Co8IrAg2Cu (Pm)

Co8IrAg2Cu was built from Co9Ag2Cu (Pm; itself made from Co by substitution) by replacing 11.1% of the Co by Ir in an ordered pattern.

Method
The geometry is from PBEsol (420 eV cutoff) under symmetry constraints. Single-point runs followed with r2SCAN. Values from the machine-learned potential SevenNet-l3i5 follow a separate relaxation.

Computing times, on virtual CPUs of a shared Intel Xeon (Granite Rapids) server
Method | k-points | One run
PBEsol | 6×13×4 | 2.2 min on 16 CPUs
r2SCAN | 6×13×4 | 6 min on 8 CPUs
SevenNet-l3i5 | n/a | under 1 s on 1 CPU
One run is the wall time to compute the 12-atom cell from scratch, at fixed geometry with those k-points, plus any analysis of its bands, orbitals and charges, which differs between methods.

Bulk Co8IrAg2Cu was computed with parallel spins. At its relaxed geometry under PBEsol, one antiparallel start ends about 25 meV per magnetic atom higher, and no other order was tried.

Structure
The crystal is monoclinic (Pm). Its primitive cell in POSCAR format:
Co8IrAg2Cu
1.0
6.0664 0 0.0276
0 2.5836 0
-2.5435 0 9.1245
Ir Co Cu Ag
1 8 1 2
Direct
0.8637 0.5 0.8015
0.1346 0 0.6881
0.521 0 0.6398
0.7812 0.5 0.5335
0.2176 0.5 0.4896
0.4524 0 0.3734
0.153 0.5 0.1911
0.191 0 0.9602
0.4541 0.5 0.8457
0.8188 0 0.0243
0.8822 0 0.3193
0.5304 0.5 0.1337

Properties
Formation energy (eV/atom): PBEsol gives 0.207, SevenNet-l3i5 gives 0.163
Spin moment per atom (μB): PBEsol gives 1.10, r2SCAN gives 1.27
Volume per atom (Å³): PBEsol gives 11.93, SevenNet-l3i5 gives 12.67
Bulk modulus (GPa): SevenNet-l3i5 gives 176

It has no band gap in PBEsol, and the states at the Fermi level are mainly Co d.

Stability
At 0 K, SevenNet-l3i5 finds it unstable, with imaginary vibration in a supercell of 48 atoms (down to 31i cm⁻¹). In PBEsol it is unstable against its elements.